Relaxed structures: KMgBiI6

In KMgBiI6, every K atom was replaced by Na or Tl. Each began in the structure of KMgBiI6, and the atoms and the lattice relaxed within its symmetry.

KMgBiI6 (P312), relaxed in PBEsol (VASP):
{"group": "P312", "cell": {"a": 7.674, "c": 7.583}, "sites": [["Bi", "1f", "2/3", "1/3", 0.5], ["I", "6l", 0.3168, 0.0264, 0.2716], ["K", "1c", "1/3", "2/3", 0], ["Mg", "1b", 0, 0, 0.5]]}

KMgBiI6 (P312), relaxed in ωB97X (VASP):
{"group": "P312", "cell": {"a": 7.783, "c": 7.514}, "sites": [["Bi", "1f", "2/3", "1/3", 0.5], ["I", "6l", 0.3193, 0.026, 0.2687], ["K", "1c", "1/3", "2/3", 0], ["Mg", "1b", 0, 0, 0.5]]}

KMgBiI6 (P312), relaxed in optB88-vdW (SIESTA):
{"group": "P312", "cell": {"a": 7.751, "c": 7.186}, "sites": [["Bi", "1f", "2/3", "1/3", 0.5], ["I", "6l", 0.3152, 0.0262, 0.254], ["K", "1c", "1/3", "2/3", 0], ["Mg", "1b", 0, 0, 0.5]]}

NaMgBiI6 (P312), relaxed in r2SCAN (VASP):
{"group": "P312", "cell": {"a": 7.615, "c": 7.149}, "sites": [["Bi", "1f", "2/3", "1/3", 0.5], ["I", "6l", 0.3171, 0.0107, 0.2586], ["Mg", "1b", 0, 0, 0.5], ["Na", "1c", "1/3", "2/3", 0]]}

NaMgBiI6 (P312), relaxed in HSE06 (VASP):
{"group": "P312", "cell": {"a": 7.627, "c": 7.224}, "sites": [["Bi", "1f", "2/3", "1/3", 0.5], ["I", "6l", 0.3177, 0.0137, 0.2623], ["Mg", "1b", 0, 0, 0.5], ["Na", "1c", "1/3", "2/3", 0]]}

TlMgBiI6 (P312), relaxed in r2SCAN (VASP):
{"group": "P312", "cell": {"a": 7.735, "c": 7.615}, "sites": [["Bi", "1f", "2/3", "1/3", 0.5], ["I", "6l", 0.3177, 0.0235, 0.2718], ["Mg", "1b", 0, 0, 0.5], ["Tl", "1c", "1/3", "2/3", 0]]}

TlMgBiI6 (P312), relaxed in ωB97X (VASP):
{"group": "P312", "cell": {"a": 7.798, "c": 7.636}, "sites": [["Bi", "1f", "2/3", "1/3", 0.5], ["I", "6l", 0.3194, 0.028, 0.2718], ["Mg", "1b", 0, 0, 0.5], ["Tl", "1c", "1/3", "2/3", 0]]}

TlMgBiI6 (P312), relaxed in HSE06 (VASP):
{"group": "P312", "cell": {"a": 7.731, "c": 7.772}, "sites": [["Bi", "1f", "2/3", "1/3", 0.5], ["I", "6l", 0.3183, 0.0243, 0.2779], ["Mg", "1b", 0, 0, 0.5], ["Tl", "1c", "1/3", "2/3", 0]]}

TlMgBiI6 (P312), relaxed in optB88-vdW (SIESTA):
{"group": "P312", "cell": {"a": 7.769, "c": 7.207}, "sites": [["Bi", "1f", "2/3", "1/3", 0.5], ["I", "6l", 0.3154, 0.0288, 0.2539], ["Mg", "1b", 0, 0, 0.5], ["Tl", "1c", "1/3", "2/3", 0]]}
